Relaxed structures: Lu2O3

One point defect at a time was put into Lu2O3: O vacancy; Lu vacancy (site 2 of 2). The perfect cell has 40 atoms. Its lattice was held, and the atoms relaxed.

Lu2O3 (Ia-3), relaxed in PBEsol:
{"group": "Ia-3", "cell": {"a": 10.315}, "sites": [["Lu", "8a", 0, 0, 0], ["Lu", "24d", 0, 0.25, 0.2833], ["O", "48e", 0.0976, 0.1417, 0.6298]]}

A neutral O vacancy in Lu2O3 (Ia-3), 40-atom cell, relaxed in PBEsol:
39
Lattice="-5.1577 5.1577 5.1577 5.1577 -5.1577 5.1577 5.1577 5.1577 -5.1577" pbc="T T T"
Lu 2.889 5.184 -2.597
O 6.183 1.449 -1.361
O 1.439 1.331 -0.997
O 3.699 6.46 -1.009
Lu 7.729 2.252 -0.015
Lu 2.543 2.88 0.026
Lu 0.005 5.165 -0.003
O 3.676 1.331 1.026
O 1.464 6.496 1.007
O -1.021 1.472 1.33
O 0.995 3.702 1.346
O 6.483 1.016 1.447
O 3.82 4.145 1.409
O 1.342 -1.018 1.451
O -1.328 6.163 1.452
Lu 5.151 2.589 2.224
Lu 0.01 7.725 2.247
Lu 2.912 -0.008 2.587
Lu 2.242 5.152 2.572
Lu 5.161 -2.575 2.922
Lu 0 2.572 2.921
O 6.519 -1.012 3.705
O 1.35 1.024 3.707
O -1.341 4.133 3.696
O 3.822 6.161 3.687
O 4.156 1.469 3.818
O 6.161 3.695 3.818
O 3.711 -1.339 4.148
O 1.463 3.826 4.155
Lu -0.019 5.172 5.14
Lu 0.03 0.022 5.177
Lu 2.591 2.248 5.163
Lu -2.581 2.916 5.157
Lu 5.149 5.151 5.163
O 1.478 -1.325 6.182
O 3.7 3.821 6.213
O 1.015 1.465 6.496
O -1.004 3.695 6.491
Lu 2.251 0.012 7.75

A neutral Lu vacancy (site 2 of 2) in Lu2O3 (Ia-3), 40-atom cell, spin-polarized, relaxed in PBEsol:
{"group": "R-3", "cell": {"a": 14.588, "c": 8.933}, "sites": [["Lu", "9d", 0, 0.5, 0.5], ["Lu", "18f", 0.0068, 0.2358, 0.5248], ["Lu", "18f", 0.0728, 0.8942, 0.145], ["O", "18f", 0.0026, 0.2752, 0.7679], ["O", "18f", 0.0063, 0.5242, 0.2585], ["O", "18f", 0.0653, 0.9028, 0.889], ["O", "18f", 0.0805, 0.1799, 0.3768]]}
